Relaxed structures: GaAl5As4Sb2

In GaAl5As4Sb2, one Al atom in 10 (site 1 of 3) was replaced by Be, Mg or Sn. All runs used one cell of 24 atoms, in which the atoms and the lattice relaxed.

GaAl5As4Sb2 (P2), relaxed in PBEsol (our DFT code):
{"group": "P2", "cell": {"a": 5.84, "b": 5.84, "c": 9.191, "beta": 108.51}, "sites": [["Al", "1c", 0.5, 0.4729, 0], ["Al", "2e", 0.1608, 0.4948, 0.3411], ["Al", "2e", 0.3189, 0.0065, 0.6584], ["As", "1b", 0, 0.7498, 0.5], ["As", "1d", 0.5, 0.2511, 0.5], ["As", "2e", 0.1625, 0.2498, 0.8268], ["Ga", "1a", 0, 0.0228, 0], ["Sb", "2e", 0.3343, 0.7506, 0.1675]]}

GaAl5As4Sb2 (P2), relaxed in HSE06 (our DFT code):
{"group": "P2", "cell": {"a": 5.846, "b": 5.847, "c": 9.226, "beta": 108.46}, "sites": [["Al", "1c", 0.5, 0.526, 0], ["Al", "2e", 0.1804, 0.5054, 0.3411], ["Al", "2e", 0.3393, 0.9935, 0.6586], ["As", "1b", 0, 0.7492, 0.5], ["As", "1d", 0.5, 0.2499, 0.5], ["As", "2e", 0.3363, 0.7498, 0.1731], ["Ga", "1a", 0, 0.9777, 0], ["Sb", "2e", 0.1667, 0.2499, 0.832]]}

GaAl5As4Sb2 (P2), relaxed in LDA (CP2K):
{"group": "P2", "cell": {"a": 5.793, "b": 5.792, "c": 9.122, "beta": 108.51}, "sites": [["Al", "1c", 0.5, 0.4742, 0], ["Al", "2e", 0.1609, 0.4951, 0.3408], ["Al", "2e", 0.3196, 0.0061, 0.6588], ["As", "1b", 0, 0.7498, 0.5], ["As", "1d", 0.5, 0.251, 0.5], ["As", "2e", 0.1629, 0.2501, 0.8269], ["Ga", "1a", 0, 0.0219, 0], ["Sb", "2e", 0.3346, 0.7503, 0.1677]]}

Be substituting for Al (site 1 of 3) in GaAl5As4Sb2 (P2), 1 in 10, relaxed in r2SCAN (our DFT code):
24
Lattice="-5.7679 5.8314 -0.0234 -5.7701 -5.8337 -0.0165 2.9144 -0.0047 8.6972" pbc="T T T"
Sb -7.205 1.473 1.431
As -4.315 -1.461 1.512
Sb -1.442 1.464 1.451
As -4.344 4.373 1.468
Al -5.681 -2.92 2.987
Al -2.896 -0.068 3.002
Al -8.74 -0.033 2.954
Al -5.724 2.979 2.983
As -7.206 -1.461 4.316
As -4.307 1.47 4.331
As -4.393 -4.444 4.423
As -1.361 -1.39 4.434
Al -2.923 -2.891 5.671
Be 0.098 -0.077 5.699
Al -5.69 -0.047 5.699
Al -2.921 2.947 5.747
Sb -1.322 1.368 7.115
As -4.376 4.451 7.079
As -4.289 -1.459 7.173
Sb -7.195 1.463 7.21
Al -5.766 -2.797 8.635
Ga -2.898 5.662 8.637
Al 0.053 -2.734 8.661
Ga -2.811 -0.128 8.662

Be substituting for Al (site 1 of 3) in GaAl5As4Sb2 (P2), 1 in 10, relaxed in PBEsol (our DFT code):
24
Lattice="-5.7522 5.821 -0.0217 -5.7538 -5.8227 -0.0149 2.904 -0.0046 8.6692" pbc="T T T"
Sb -7.185 1.47 1.425
Sb -1.439 1.464 1.442
As -4.303 -1.459 1.513
As -4.339 4.366 1.462
Al -8.721 -0.028 2.945
Al -5.663 -2.919 2.983
Al -2.884 -0.069 2.997
Al -5.713 2.976 2.979
As -7.19 -1.461 4.302
As -4.295 1.47 4.318
As -4.391 -4.449 4.424
As -1.347 -1.378 4.435
Al -2.915 -2.887 5.647
Be 0.096 -0.074 5.682
Al -5.676 -0.047 5.68
Al -2.912 2.94 5.738
As -4.373 4.454 7.043
Sb -1.309 1.35 7.085
As -4.274 -1.455 7.153
Sb -7.18 1.461 7.194
Al -5.758 -2.79 8.603
Al 0.054 -2.722 8.631
Ga -2.8 -0.125 8.638
Ga -2.898 5.647 8.607

Be substituting for Al (site 1 of 3) in GaAl5As4Sb2 (P2), 1 in 10, relaxed in HSE06 (our DFT code):
24
Lattice="-5.7748 5.8059 -0.0038 -5.7854 -5.8164 0.0034 2.8902 -0.0028 8.705" pbc="T T T"
As -4.329 -1.467 1.531
Sb -7.226 1.459 1.462
Sb -1.453 1.452 1.461
As -4.352 4.348 1.485
Al -5.703 -2.912 3.012
Al -2.911 -0.067 3.015
Al -8.766 -0.029 2.987
Al -5.742 2.97 3.007
As -4.421 -4.446 4.45
As -7.236 -1.467 4.35
As -4.327 1.455 4.355
As -1.375 -1.387 4.452
Al -2.95 -2.879 5.69
Be 0.076 -0.061 5.706
Al -5.721 -0.047 5.73
Al -2.943 2.94 5.771
Sb -1.342 1.348 7.136
As -4.414 4.431 7.111
As -4.324 -1.463 7.204
Sb -7.231 1.447 7.248
Al -5.81 -2.787 8.667
Al 0.02 -2.721 8.679
Ga -2.846 -0.117 8.691
Ga -2.928 5.647 8.662

Mg substituting for Al (site 1 of 3) in GaAl5As4Sb2 (P2), 1 in 10, relaxed in r2SCAN (our DFT code):
24
Lattice="-5.7828 5.8226 -0.0398 -5.876 -5.9155 -0.0186 2.9583 0.0075 8.8441" pbc="T T T"
Al -8.761 -2.828 -0.022
Al -2.922 -2.832 -0.001
Ga -5.742 5.69 -0.004
As -4.403 -1.488 1.472
Sb -7.263 1.371 1.455
Sb -1.442 1.462 1.493
As -4.313 4.382 1.557
Al -5.767 -2.931 2.969
Al -8.785 -0.099 3.01
Al -2.99 -0.082 2.969
Al -5.761 2.912 2.967
As -1.538 -1.531 4.339
As -4.376 -4.37 4.366
As -7.268 -1.522 4.399
As -4.346 1.441 4.396
Al -2.977 -2.94 5.749
Mg 0.115 -0.138 5.738
Al -5.743 -0.082 5.79
Al -2.901 2.932 5.781
As -4.354 -1.52 7.266
Sb -7.252 1.418 7.311
Sb -1.424 1.483 7.409
As -4.218 4.309 7.4
Ga -2.885 -0.198 8.764

Mg substituting for Al (site 1 of 3) in GaAl5As4Sb2 (P2), 1 in 10, relaxed in PBEsol (our DFT code):
24
Lattice="-5.7684 5.807 -0.0414 -5.8686 -5.9069 -0.0192 2.9544 0.0085 8.8281" pbc="T T T"
Al -8.744 -2.822 -0.024
Al -2.914 -2.828 0.003
Ga -5.72 5.674 -0.001
Sb -7.247 1.355 1.447
As -4.4 -1.484 1.464
Sb -1.438 1.457 1.488
As -4.3 4.372 1.558
Al -5.761 -2.925 2.959
Al -8.769 -0.1 3.008
Al -2.99 -0.08 2.958
Al -5.751 2.899 2.955
As -1.542 -1.531 4.325
As -4.382 -4.366 4.363
As -7.255 -1.521 4.393
As -4.337 1.44 4.388
Al -2.973 -2.941 5.736
Mg 0.116 -0.154 5.728
Al -5.731 -0.083 5.778
Al -2.889 2.923 5.771
As -4.343 -1.52 7.248
Sb -7.237 1.412 7.301
Sb -1.411 1.476 7.394
As -4.198 4.3 7.392
Ga -2.878 -0.2 8.738

Mg substituting for Al (site 1 of 3) in GaAl5As4Sb2 (P2), 1 in 10, relaxed in HSE06 (our DFT code):
24
Lattice="-5.7918 5.8383 -0.0439 -5.8708 -5.9171 -0.0243 2.9666 0.0051 8.8438" pbc="T T T"
Al -8.757 -2.824 -0.024
Al -2.917 -2.839 -0.002
Ga -5.749 5.703 -0.005
Sb -7.264 1.384 1.445
As -4.397 -1.486 1.465
Sb -1.442 1.466 1.49
As -4.316 4.393 1.554
Al -5.767 -2.927 2.962
Al -8.785 -0.088 3.003
Al -2.987 -0.077 2.965
Al -5.764 2.92 2.964
As -1.535 -1.532 4.332
As -4.369 -4.366 4.358
As -7.266 -1.512 4.391
As -4.345 1.448 4.389
Al -2.968 -2.942 5.749
Mg 0.116 -0.141 5.74
Al -5.742 -0.074 5.787
Al -2.905 2.942 5.778
As -4.349 -1.517 7.257
Sb -7.249 1.431 7.302
Sb -1.425 1.5 7.404
As -4.222 4.324 7.392
Ga -2.876 -0.2 8.76

Sn substituting for Al (site 1 of 3) in GaAl5As4Sb2 (P2), 1 in 10, relaxed in r2SCAN (our DFT code):
24
Lattice="-5.8854 5.8501 -0.0684 -5.9292 -5.8939 -0.0334 3.0295 -0.0153 8.848" pbc="T T T"
Al -8.855 -2.819 -0.04
Al -2.949 -2.822 0.023
Ga -5.811 5.727 0.02
As -4.465 -1.459 1.435
Sb -7.349 1.406 1.403
Sb -1.465 1.462 1.501
As -4.365 4.388 1.544
Al -5.841 -2.878 2.939
Al -8.847 -0.088 2.949
Al -3.082 -0.049 2.941
Al -5.832 2.92 2.931
As -4.321 -4.298 4.281
As -1.647 -1.591 4.262
As -7.346 -1.49 4.38
As -4.416 1.47 4.389
Sn 0.171 -0.164 5.724
Al -3.015 -2.926 5.814
Al -5.815 -0.062 5.773
Al -2.92 2.925 5.771
As -4.418 -1.495 7.255
Sb -7.329 1.455 7.291
Sb -1.417 1.474 7.354
As -4.193 4.286 7.41
Ga -2.9 -0.194 8.739

Sn substituting for Al (site 1 of 3) in GaAl5As4Sb2 (P2), 1 in 10, relaxed in PBEsol (our DFT code):
24
Lattice="-5.8764 5.8566 -0.0373 -5.9219 -5.9022 -0.0194 2.9922 -0.002 8.7765" pbc="T T T"
Al -8.845 -2.818 0.006
Al -2.963 -2.82 0.018
Ga -5.825 5.73 0.024
As -4.459 -1.462 1.444
Sb -7.345 1.422 1.42
Sb -1.462 1.452 1.501
As -4.385 4.398 1.544
Al -5.838 -2.88 2.935
Al -8.851 -0.087 2.949
Al -3.071 -0.06 2.945
Al -5.817 2.922 2.945
As -4.302 -4.293 4.262
As -1.626 -1.603 4.268
As -7.351 -1.495 4.364
As -4.414 1.455 4.377
Al -5.819 -0.072 5.747
Sn 0.129 -0.098 5.681
Al -2.956 2.952 5.727
Al -3.019 -2.921 5.812
As -4.433 -1.493 7.238
Sb -7.334 1.438 7.273
Sb -1.466 1.51 7.332
As -4.259 4.312 7.339
Ga -2.93 -0.175 8.702

Sn substituting for Al (site 1 of 3) in GaAl5As4Sb2 (P2), 1 in 10, relaxed in HSE06 (our DFT code):
24
Lattice="-5.8698 5.8445 -0.0703 -5.9218 -5.8965 -0.0246 3.0184 -0.0211 8.8579" pbc="T T T"
Al -8.841 -2.83 -0.033
Al -2.953 -2.831 0.03
Ga -5.803 5.722 0.016
As -4.461 -1.462 1.44
Sb -7.334 1.402 1.409
Sb -1.467 1.46 1.508
As -4.36 4.378 1.541
Al -5.834 -2.878 2.948
Al -5.82 2.914 2.94
Al -8.829 -0.097 2.952
Al -3.077 -0.057 2.952
As -4.311 -4.296 4.291
As -1.638 -1.59 4.287
As -7.34 -1.497 4.391
As -4.412 1.46 4.399
Sn 0.19 -0.169 5.721
Al -3.012 -2.927 5.833
Al -5.809 -0.073 5.784
Al -2.917 2.917 5.774
As -4.419 -1.504 7.275
Sb -7.321 1.438 7.305
Sb -1.405 1.46 7.348
As -4.202 4.269 7.418
Ga -2.894 -0.196 8.745

Sn substituting for Al (site 1 of 3) in GaAl5As4Sb2 (P2), 1 in 10, relaxed in LDA (CP2K):
24
Lattice="-5.8282 5.8078 -0.0354 -5.8759 -5.8556 -0.0196 2.9674 0.0001 8.7015" pbc="T T T"
Al -8.775 -2.803 0.003
Al -2.942 -2.803 0.014
Ga -5.78 5.687 0.018
As -4.417 -1.456 1.438
Sb -7.29 1.414 1.412
Sb -1.45 1.442 1.487
As -4.349 4.359 1.527
Al -5.793 -2.863 2.91
Al -8.782 -0.086 2.919
Al -3.037 -0.058 2.919
Al -5.771 2.897 2.919
As -4.272 -4.265 4.234
As -1.606 -1.586 4.24
As -7.292 -1.484 4.323
As -4.378 1.44 4.338
Sn 0.121 -0.087 5.643
Al -5.775 -0.071 5.7
Al -2.932 2.928 5.677
Al -2.994 -2.899 5.766
As -4.399 -1.482 7.178
Sb -7.274 1.426 7.208
Sb -1.457 1.501 7.269
As -4.234 4.279 7.27
Ga -2.906 -0.169 8.634
